Relaxed structures: Ba3ZrSn2O9

One point defect at a time was put into Ba3ZrSn2O9: Sn vacancy; Li interstitial. The perfect cell has 30 atoms. Its lattice was held, and the atoms relaxed.

A neutral Li interstitial in Ba3ZrSn2O9 (P4/mmm), 30-atom cell, relaxed in r2SCAN (VASP):
{"group": "I4/mmm", "cell": {"a": 5.894, "c": 24.87}, "sites": [["Ba", "4e", 0, 0, 0.0989], ["Ba", "4e", 0, 0, 0.2522], ["Ba", "4e", 0, 0, 0.414], ["Li", "2a", 0, 0, 0], ["O", "4d", 0, 0.5, 0.25], ["O", "8g", 0, 0.5, 0.0839], ["O", "8h", 0.2393, 0.2393, 0], ["O", "16m", 0.2496, 0.2496, 0.3329], ["Sn", "8g", 0, 0.5, 0.1676], ["Zr", "4c", 0, 0.5, 0]]}

A neutral Li interstitial in Ba3ZrSn2O9 (P4/mmm), 30-atom cell, relaxed in PBEsol (VASP):
{"group": "I4/mmm", "cell": {"a": 5.873, "c": 24.765}, "sites": [["Ba", "4e", 0, 0, 0.0994], ["Ba", "4e", 0, 0, 0.2525], ["Ba", "4e", 0, 0, 0.4141], ["Li", "2a", 0, 0, 0], ["O", "4d", 0, 0.5, 0.25], ["O", "8g", 0, 0.5, 0.0835], ["O", "8h", 0.2403, 0.2403, 0], ["O", "16m", 0.2495, 0.2495, 0.333], ["Sn", "8g", 0, 0.5, 0.1675], ["Zr", "4c", 0, 0.5, 0]]}
